Relaxed structures: MnIr2Al4

Films of MnIr2Al4 with (0001) faces were cut to different thicknesses. Each has the bulk's composition, and bare surfaces. Indices refer to the conventional cell of the ordered crystal (R-3m). The in-plane lattice was held at the bulk's, and all atoms relaxed.

The (0001) surface of MnIr2Al4 (R-3m), 6.7 Å film, spin-polarized, relaxed in r2SCAN:
7
Lattice="4.2295 0 0 -2.1147 3.6628 0 0 0 18.269" pbc="T T F"
Al 0 2.442 6.585
Ir 0 0 7.581
Al 2.115 1.221 7.996
Mn 0 2.442 9.134
Al 0 0 10.273
Ir 2.115 1.221 10.688
Al 0 2.442 11.684

The (0001) surface of MnIr2Al4 (R-3m), 6.7 Å film, spin-polarized, relaxed in PBEsol:
7
Lattice="4.2124 0 0 -2.1062 3.6481 0 0 0 18.269" pbc="T T F"
Al 0 2.432 6.613
Ir 0 0 7.589
Al 2.106 1.216 8.053
Mn 0 2.432 9.134
Al 0 0 10.216
Ir 2.106 1.216 10.68
Al 0 2.432 11.656

The (0001) surface of MnIr2Al4 (R-3m), 13.4 Å film, spin-polarized, relaxed in r2SCAN:
14
Lattice="4.2295 0 0 -2.1147 3.6628 0 0 0 24.9596" pbc="T T F"
Al 0 2.442 6.6
Ir 0 0 7.568
Al 2.115 1.221 7.937
Mn 0 2.442 9.167
Al 0 0 10.208
Ir 2.115 1.221 10.664
Al 0 2.442 11.788
Al 2.115 1.221 13.172
Ir 0 2.442 14.296
Al 0 0 14.751
Mn 2.115 1.221 15.793
Al 0 2.442 17.023
Ir 0 0 17.392
Al 2.115 1.221 18.359

The (0001) surface of MnIr2Al4 (R-3m), 13.4 Å film, spin-polarized, relaxed in PBEsol:
14
Lattice="4.2124 0 0 -2.1062 3.6481 0 0 0 24.9596" pbc="T T F"
Al 0 2.432 6.641
Ir 0 0 7.596
Al 2.106 1.216 8.006
Mn 0 2.432 9.192
Al 0 0 10.196
Ir 2.106 1.216 10.668
Al 0 2.432 11.781
Al 2.106 1.216 13.179
Ir 0 2.432 14.291
Al 0 0 14.764
Mn 2.106 1.216 15.768
Al 0 2.432 16.954
Ir 0 0 17.363
Al 2.106 1.216 18.318

The (0001) surface of MnIr2Al4 (R-3m), 20.1 Å film, spin-polarized, relaxed in r2SCAN:
21
Lattice="4.2295 0 0 -2.1147 3.6628 0 0 0 31.6502" pbc="T T F"
Al 0 2.442 6.582
Ir 0 0 7.549
Al 2.115 1.221 7.919
Mn 0 2.442 9.148
Al 0 0 10.191
Ir 2.115 1.221 10.642
Al 0 2.442 11.765
Al 2.115 1.221 13.161
Ir 0 2.442 14.27
Al 0 0 14.702
Mn 2.115 1.221 15.825
Al 0 2.442 16.949
Ir 0 0 17.381
Al 2.115 1.221 18.489
Al 0 0 19.885
Ir 2.115 1.221 21.008
Al 0 2.442 21.459
Mn 0 0 22.502
Al 2.115 1.221 23.732
Ir 0 2.442 24.101
Al 0 0 25.068

The (0001) surface of MnIr2Al4 (R-3m), 20.1 Å film, spin-polarized, relaxed in PBEsol:
21
Lattice="4.2124 0 0 -2.1062 3.6481 0 0 0 31.6502" pbc="T T F"
Al 0 2.432 6.644
Ir 0 0 7.598
Al 2.106 1.216 8.011
Mn 0 2.432 9.194
Al 0 0 10.198
Ir 2.106 1.216 10.67
Al 0 2.432 11.78
Al 2.106 1.216 13.19
Ir 0 2.432 14.287
Al 0 0 14.731
Mn 2.106 1.216 15.825
Al 0 2.432 16.919
Ir 0 0 17.363
Al 2.106 1.216 18.46
Al 0 0 19.87
Ir 2.106 1.216 20.98
Al 0 2.432 21.452
Mn 0 0 22.456
Al 2.106 1.216 23.639
Ir 0 2.432 24.052
Al 0 0 25.006
